Monoclinic ZrPtSe4 from first principles

The starting structure is that of PtSe2 (P-3m1), with half of the Pt replaced by Zr in one ordered arrangement.

How was it computed?
The geometry is from PBE+D3(BJ) (our DFT code, 420 eV cutoff) under symmetry constraints. Single-point runs followed with the hybrid HSE06 (our DFT code) and r2SCAN (VASP).

Computing times, on virtual CPUs of a shared Intel Xeon (Granite Rapids) server
Method | k-points | One run
PBE+D3(BJ) (our DFT code) | 7×10×6 | 2.9 min on 1 CPU
r2SCAN (VASP) | 7×10×6 | not given
HSE06 (our DFT code) | 4×6×4 | 5.4 min on 2 CPUs
One run is the wall time to compute the 6-atom cell from scratch, at fixed geometry with those k-points, plus any analysis of its bands, orbitals and charges, which differs between methods.

A machine-learned potential finds that this structure, once disturbed, distorts and gains at least 23 meV per atom. Spin-orbit coupling is left out of the properties listed below, though the crystal holds Pt.

Where are the atoms?
Monoclinic, P2/m (No. 10), with a = 5.893 Å, b = 3.752 Å, c = 6.039 Å, β = 93.0°
Se 2n (0.278, 1/2, 0.182), 2m (0.258, 0, 0.650)
Zr 1a (0, 0, 0)
Pt 1f (0, 1/2, 1/2)

Zr has 6 Se at 2.67 to 2.69 Å; Pt has 6 Se at 2.55 to 2.59 Å.

What is known of its stability?
At 0 K, PBE+D3(BJ) finds it unstable, with imaginary vibration at the zone centre (down to 115i cm⁻¹).

What does the calculation predict?
Property | Method and value
Band gap (eV) | PBE+D3(BJ) gives 0.00, HSE06 gives 0.37, r2SCAN gives 0.10
Formation energy (eV/atom) | PBE+D3(BJ) gives −0.760
Volume per atom (Å³) | PBE+D3(BJ) gives 22.23
Bulk modulus (GPa) | PBE+D3(BJ) gives 39
Shear modulus (GPa) | PBE+D3(BJ) gives 23
Highest TO phonon at Γ (cm⁻¹) | PBE+D3(BJ) gives 242

It has no band gap in PBE+D3(BJ). The tight-binding model GFN1-xTB has no result, as it relaxes the crystal to another structure.